Relaxed structures: TaIr3

Hydrostatic pressure was applied to TaIr3. The atoms and the lattice relaxed at each pressure.

TaIr3 (Pm-3m), relaxed in rMS-RPBEl (VASP):
{"group": "Pm-3m", "cell": {"a": 3.883}, "sites": [["Ir", "3c", 0, 0.5, 0.5], ["Ta", "1a", 0, 0, 0]]}

TaIr3 (Pm-3m), relaxed in rev-vdW-DF2 (CP2K):
{"group": "Pm-3m", "cell": {"a": 3.901}, "sites": [["Ir", "3c", 0, 0.5, 0.5], ["Ta", "1a", 0, 0, 0]]}

TaIr3 (Pm-3m), at 2 GPa, relaxed in r2SCAN (our DFT code):
{"group": "Pm-3m", "cell": {"a": 3.891}, "sites": [["Ir", "3c", 0, 0.5, 0.5], ["Ta", "1a", 0, 0, 0]]}

TaIr3 (Pm-3m), at 2 GPa, relaxed in PBEsol (VASP):
{"group": "Pm-3m", "cell": {"a": 3.878}, "sites": [["Ir", "3c", 0, 0.5, 0.5], ["Ta", "1a", 0, 0, 0]]}

TaIr3 (Pm-3m), at 2 GPa, relaxed in LDA (our DFT code):
{"group": "Pm-3m", "cell": {"a": 3.855}, "sites": [["Ir", "3c", 0, 0.5, 0.5], ["Ta", "1a", 0, 0, 0]]}

TaIr3 (Pm-3m), at 2 GPa, relaxed in rMS-RPBEl (VASP):
{"group": "Pm-3m", "cell": {"a": 3.876}, "sites": [["Ir", "3c", 0, 0.5, 0.5], ["Ta", "1a", 0, 0, 0]]}

TaIr3 (Pm-3m), at 2 GPa, relaxed in HISS (our DFT code):
{"group": "Pm-3m", "cell": {"a": 3.864}, "sites": [["Ir", "3c", 0, 0.5, 0.5], ["Ta", "1a", 0, 0, 0]]}

TaIr3 (Pm-3m), at 2 GPa, relaxed in HSE06 (our DFT code):
{"group": "Pm-3m", "cell": {"a": 3.877}, "sites": [["Ir", "3c", 0, 0.5, 0.5], ["Ta", "1a", 0, 0, 0]]}

TaIr3 (Pm-3m), at 4 GPa, relaxed in r2SCAN (our DFT code):
{"group": "Pm-3m", "cell": {"a": 3.884}, "sites": [["Ir", "3c", 0, 0.5, 0.5], ["Ta", "1a", 0, 0, 0]]}

TaIr3 (Pm-3m), at 4 GPa, relaxed in PBEsol (VASP):
{"group": "Pm-3m", "cell": {"a": 3.871}, "sites": [["Ir", "3c", 0, 0.5, 0.5], ["Ta", "1a", 0, 0, 0]]}

TaIr3 (Pm-3m), at 4 GPa, relaxed in LDA (our DFT code):
{"group": "Pm-3m", "cell": {"a": 3.848}, "sites": [["Ir", "3c", 0, 0.5, 0.5], ["Ta", "1a", 0, 0, 0]]}

TaIr3 (Pm-3m), at 4 GPa, relaxed in rMS-RPBEl (VASP):
{"group": "Pm-3m", "cell": {"a": 3.869}, "sites": [["Ir", "3c", 0, 0.5, 0.5], ["Ta", "1a", 0, 0, 0]]}

TaIr3 (Pm-3m), at 4 GPa, relaxed in HISS (our DFT code):
{"group": "Pm-3m", "cell": {"a": 3.858}, "sites": [["Ir", "3c", 0, 0.5, 0.5], ["Ta", "1a", 0, 0, 0]]}

TaIr3 (Pm-3m), at 4 GPa, relaxed in HSE06 (our DFT code):
{"group": "Pm-3m", "cell": {"a": 3.87}, "sites": [["Ir", "3c", 0, 0.5, 0.5], ["Ta", "1a", 0, 0, 0]]}

TaIr3 (Pm-3m), at 6 GPa, relaxed in r2SCAN (our DFT code):
{"group": "Pm-3m", "cell": {"a": 3.877}, "sites": [["Ir", "3c", 0, 0.5, 0.5], ["Ta", "1a", 0, 0, 0]]}

TaIr3 (Pm-3m), at 6 GPa, relaxed in PBEsol (VASP):
{"group": "Pm-3m", "cell": {"a": 3.865}, "sites": [["Ir", "3c", 0, 0.5, 0.5], ["Ta", "1a", 0, 0, 0]]}

TaIr3 (Pm-3m), at 6 GPa, relaxed in LDA (our DFT code):
{"group": "Pm-3m", "cell": {"a": 3.842}, "sites": [["Ir", "3c", 0, 0.5, 0.5], ["Ta", "1a", 0, 0, 0]]}

TaIr3 (Pm-3m), at 6 GPa, relaxed in rMS-RPBEl (VASP):
{"group": "Pm-3m", "cell": {"a": 3.862}, "sites": [["Ir", "3c", 0, 0.5, 0.5], ["Ta", "1a", 0, 0, 0]]}

TaIr3 (Pm-3m), at 6 GPa, relaxed in HISS (our DFT code):
{"group": "Pm-3m", "cell": {"a": 3.852}, "sites": [["Ir", "3c", 0, 0.5, 0.5], ["Ta", "1a", 0, 0, 0]]}

TaIr3 (Pm-3m), at 6 GPa, relaxed in HSE06 (our DFT code):
{"group": "Pm-3m", "cell": {"a": 3.863}, "sites": [["Ir", "3c", 0, 0.5, 0.5], ["Ta", "1a", 0, 0, 0]]}

TaIr3 (Pm-3m), at 8 GPa, relaxed in r2SCAN (our DFT code):
{"group": "Pm-3m", "cell": {"a": 3.87}, "sites": [["Ir", "3c", 0, 0.5, 0.5], ["Ta", "1a", 0, 0, 0]]}

TaIr3 (Pm-3m), at 8 GPa, relaxed in PBEsol (VASP):
{"group": "Pm-3m", "cell": {"a": 3.858}, "sites": [["Ir", "3c", 0, 0.5, 0.5], ["Ta", "1a", 0, 0, 0]]}

TaIr3 (Pm-3m), at 8 GPa, relaxed in LDA (our DFT code):
{"group": "Pm-3m", "cell": {"a": 3.836}, "sites": [["Ir", "3c", 0, 0.5, 0.5], ["Ta", "1a", 0, 0, 0]]}

TaIr3 (Pm-3m), at 8 GPa, relaxed in rMS-RPBEl (VASP):
{"group": "Pm-3m", "cell": {"a": 3.856}, "sites": [["Ir", "3c", 0, 0.5, 0.5], ["Ta", "1a", 0, 0, 0]]}

TaIr3 (Pm-3m), at 8 GPa, relaxed in HISS (our DFT code):
{"group": "Pm-3m", "cell": {"a": 3.845}, "sites": [["Ir", "3c", 0, 0.5, 0.5], ["Ta", "1a", 0, 0, 0]]}

TaIr3 (Pm-3m), at 8 GPa, relaxed in HSE06 (our DFT code):
{"group": "Pm-3m", "cell": {"a": 3.857}, "sites": [["Ir", "3c", 0, 0.5, 0.5], ["Ta", "1a", 0, 0, 0]]}

TaIr3 (Pm-3m), at 8 GPa, relaxed in rev-vdW-DF2 (CP2K):
{"group": "Pm-3m", "cell": {"a": 3.873}, "sites": [["Ir", "3c", 0, 0.5, 0.5], ["Ta", "1a", 0, 0, 0]]}
